Relaxed structures: MgZn3Se4

Biaxial strain was applied to MgZn3Se4 in the (0001) plane. Positive strain is tensile. The atoms and the rest of the lattice relaxed, so that the only stress is the imposed one.

MgZn3Se4 (P3m1), +1.5% biaxial strain in the (0001) plane, relaxed in PBE (Quantum ESPRESSO):
{"group": "P3m1", "cell": {"a": 4.152, "c": 13.306}, "sites": [["Mg", "1a", 0, 0, 0.2508], ["Se", "1a", 0, 0, 0.0551], ["Se", "1b", "1/3", "2/3", 0.3186], ["Se", "1b", "1/3", "2/3", 0.8095], ["Se", "1c", "2/3", "1/3", 0.5637], ["Zn", "1b", "1/3", "2/3", 0.5052], ["Zn", "1b", "1/3", "2/3", 0.9961], ["Zn", "1c", "2/3", "1/3", 0.7509]]}

MgZn3Se4 (P3m1), +3% biaxial strain in the (0001) plane, relaxed in PBE (Quantum ESPRESSO):
{"group": "P3m1", "cell": {"a": 4.213, "c": 13.184}, "sites": [["Mg", "1a", 0, 0, 0.252], ["Se", "1a", 0, 0, 0.0545], ["Se", "1b", "1/3", "2/3", 0.3173], ["Se", "1b", "1/3", "2/3", 0.8088], ["Se", "1c", "2/3", "1/3", 0.5627], ["Zn", "1b", "1/3", "2/3", 0.5058], ["Zn", "1b", "1/3", "2/3", 0.9971], ["Zn", "1c", "2/3", "1/3", 0.7518]]}

MgZn3Se4 (P3m1), +4.5% biaxial strain in the (0001) plane, relaxed in PBE (Quantum ESPRESSO):
{"group": "P3m1", "cell": {"a": 4.275, "c": 13.066}, "sites": [["Mg", "1a", 0, 0, 0.2531], ["Se", "1a", 0, 0, 0.0539], ["Se", "1b", "1/3", "2/3", 0.3162], ["Se", "1b", "1/3", "2/3", 0.8081], ["Se", "1c", "2/3", "1/3", 0.5618], ["Zn", "1b", "1/3", "2/3", 0.5064], ["Zn", "1b", "1/3", "2/3", 0.9981], ["Zn", "1c", "2/3", "1/3", 0.7525]]}

MgZn3Se4 (P3m1), +4.5% biaxial strain in the (0001) plane, other dimensions held, relaxed in PBE (Quantum ESPRESSO):
{"group": "P3m1", "cell": {"a": 4.275, "c": 13.431}, "sites": [["Mg", "1a", 0, 0, 0.252], ["Se", "1a", 0, 0, 0.0549], ["Se", "1b", "1/3", "2/3", 0.3179], ["Se", "1b", "1/3", "2/3", 0.8092], ["Se", "1c", "2/3", "1/3", 0.5632], ["Zn", "1b", "1/3", "2/3", 0.5053], ["Zn", "1b", "1/3", "2/3", 0.9964], ["Zn", "1c", "2/3", "1/3", 0.7511]]}
